Au2AsPO8 (C2)

The starting structure is that of AuPO4 (C2/c), with half of the P replaced by As in one ordered arrangement.

How was it computed?
VASP relaxed the cell in PBE, with PBE PAW potentials (O, P, As, Au), a 520 eV cutoff, Gaussian smearing of 0.02 eV. That geometry also served for the hybrid HSE06@PBE (GPAW). A copy was also relaxed with the machine-learned potential SevenNet-l3i5.

Computing times, on virtual CPUs of a shared server
Method | k-points | One run
PBE (VASP) | 5×5×3 | not given
r2SCAN (GPAW) | 5×5×3 | 8.5 min on 8 CPUs
HSE06@PBE (GPAW) | 3×3×2 | 2.3 min on 4 CPUs
SevenNet-l3i5 | n/a | under 1 s on 1 CPU
One run is the wall time to compute the 12-atom cell from scratch, at fixed geometry with those k-points, plus any analysis of its bands, orbitals and charges, which differs between methods.

The HSE06@PBE k-mesh misses a band edge, which was reached by a step of 0.18 eV along the PBE bands. The formation energy's elemental references include orthorhombic P. In PBE, the conduction edge lies off the points of symmetry and was only roughly located, which at times puts the electron mass 10% or more off.

Where are the atoms?
The crystal is monoclinic, C2 (No. 5), with a = 7.879 Å, b = 6.258 Å, c = 7.830 Å, β = 98.2°. Its sites are O 4c (0.017, 0.224, 0.821), 4c (0.024, 0.790, 0.340), 4c (0.189, 0.923, 0.042), 4c (0.170, 0.063, 0.538); P 2b (0, 0.931, 1/2); As 2a (0, 0.067, 0); Au 4c (0.246, 0.250, 0.742).

What does the calculation predict?
Band gap (eV): PBE gives 1.71, HSE06@PBE gives 3.51
Formation energy (eV/atom): PBE gives −1.030, SevenNet-l3i5 gives −0.999
Volume per atom (Å³): PBE gives 15.92, SevenNet-l3i5 gives 15.88
Bulk modulus (GPa): SevenNet-l3i5 gives 26
Harmonic-mean electron mass (m_e): PBE gives 3.120
Harmonic-mean hole mass (m_e): PBE gives 2.49

In PBE the gap is nearly direct; the valence edge is mainly O p and Au d; the conduction edge is mainly Au d and O p. In GPAW, PBE gives a formation energy of −0.926 eV/atom.

What is known of its stability?
At 0 K, SevenNet-l3i5 finds no imaginary vibration in a supercell of 48 atoms.